Relaxed structures: WMoPt2

In WMoPt2, every Mo atom was replaced by Ti, Cr or Nb. Each began in the structure of WMoPt2, and the atoms and the lattice relaxed within its symmetry.

WMoPt2 (Cmmm), relaxed in PBEsol (VASP):
{"group": "Cmmm", "cell": {"a": 5.413, "b": 8.198, "c": 2.705}, "sites": [["Mo", "2b", 0, 0.5, 0], ["Pt", "4f", 0.25, 0.25, 0.5], ["W", "2a", 0, 0, 0]]}

WMoPt2 (Cmmm), relaxed in BEEF-vdW (VASP):
{"group": "Cmmm", "cell": {"a": 5.489, "b": 8.307, "c": 2.743}, "sites": [["Mo", "2b", 0, 0.5, 0], ["Pt", "4f", 0.25, 0.25, 0.5], ["W", "2a", 0, 0, 0]]}

WMoPt2 (Cmmm), relaxed in rSCAN (VASP):
{"group": "Cmmm", "cell": {"a": 5.435, "b": 8.274, "c": 2.716}, "sites": [["Mo", "2b", 0, 0.5, 0], ["Pt", "4f", 0.25, 0.25, 0.5], ["W", "2a", 0, 0, 0]]}

WMoPt2 (Cmmm), relaxed in BLYP (SIESTA):
{"group": "Cmmm", "cell": {"a": 5.562, "b": 8.4, "c": 2.777}, "sites": [["Mo", "2b", 0, 0.5, 0], ["Pt", "4f", 0.25, 0.25, 0.5], ["W", "2a", 0, 0, 0]]}

WTiPt2 (Cmmm), relaxed in PBEsol (VASP):
{"group": "Cmmm", "cell": {"a": 5.46, "b": 8.001, "c": 2.735}, "sites": [["Pt", "4f", 0.25, 0.25, 0.5], ["Ti", "2b", 0, 0.5, 0], ["W", "2a", 0, 0, 0]]}

WTiPt2 (Cmmm), relaxed in rSCAN (VASP):
{"group": "Cmmm", "cell": {"a": 5.489, "b": 8.055, "c": 2.753}, "sites": [["Pt", "4f", 0.25, 0.25, 0.5], ["Ti", "2b", 0, 0.5, 0], ["W", "2a", 0, 0, 0]]}

WCrPt2 (Cmmm), spin-polarized, not the ground state, relaxed in PBEsol (VASP):
{"group": "Cmmm", "cell": {"a": 5.354, "b": 7.909, "c": 2.705}, "sites": [["Cr", "2b", 0, 0.5, 0], ["Pt", "4f", 0.25, 0.25, 0.5], ["W", "2a", 0, 0, 0]]}

WCrPt2 (Cmmm), spin-polarized, not the ground state, relaxed in rSCAN (VASP):
{"group": "Cmmm", "cell": {"a": 5.468, "b": 7.901, "c": 2.77}, "sites": [["Cr", "2b", 0, 0.5, 0], ["Pt", "4f", 0.25, 0.25, 0.5], ["W", "2a", 0, 0, 0]]}

WNbPt2 (Cmmm), relaxed in PBEsol (VASP):
{"group": "Cmmm", "cell": {"a": 5.497, "b": 8.185, "c": 2.743}, "sites": [["Nb", "2b", 0, 0.5, 0], ["Pt", "4f", 0.25, 0.25, 0.5], ["W", "2a", 0, 0, 0]]}

WNbPt2 (Cmmm), relaxed in BEEF-vdW (VASP):
{"group": "Cmmm", "cell": {"a": 5.582, "b": 8.277, "c": 2.786}, "sites": [["Nb", "2b", 0, 0.5, 0], ["Pt", "4f", 0.25, 0.25, 0.5], ["W", "2a", 0, 0, 0]]}

WNbPt2 (Cmmm), relaxed in rSCAN (VASP):
{"group": "Cmmm", "cell": {"a": 5.533, "b": 8.231, "c": 2.761}, "sites": [["Nb", "2b", 0, 0.5, 0], ["Pt", "4f", 0.25, 0.25, 0.5], ["W", "2a", 0, 0, 0]]}

WNbPt2 (Cmmm), relaxed in BLYP (SIESTA):
{"group": "Cmmm", "cell": {"a": 5.657, "b": 8.366, "c": 2.825}, "sites": [["Nb", "2b", 0, 0.5, 0], ["Pt", "4f", 0.25, 0.25, 0.5], ["W", "2a", 0, 0, 0]]}

WNbPt2 (Cmmm), held on the lattice of WMoPt2, relaxed in r2SCAN (VASP):
{"group": "Cmmm", "cell": {"a": 5.433, "b": 8.283, "c": 2.715}, "sites": [["Nb", "2b", 0, 0.5, 0], ["Pt", "4f", 0.25, 0.25, 0.5], ["W", "2a", 0, 0, 0]]}

WNbPt2 (Cmmm), held on the lattice of WMoPt2, relaxed in PBEsol (VASP):
{"group": "Cmmm", "cell": {"a": 5.413, "b": 8.198, "c": 2.705}, "sites": [["Nb", "2b", 0, 0.5, 0], ["Pt", "4f", 0.25, 0.25, 0.5], ["W", "2a", 0, 0, 0]]}

WNbPt2 (Cmmm), held on the lattice of WMoPt2, relaxed in rSCAN (VASP):
{"group": "Cmmm", "cell": {"a": 5.435, "b": 8.274, "c": 2.716}, "sites": [["Nb", "2b", 0, 0.5, 0], ["Pt", "4f", 0.25, 0.25, 0.5], ["W", "2a", 0, 0, 0]]}
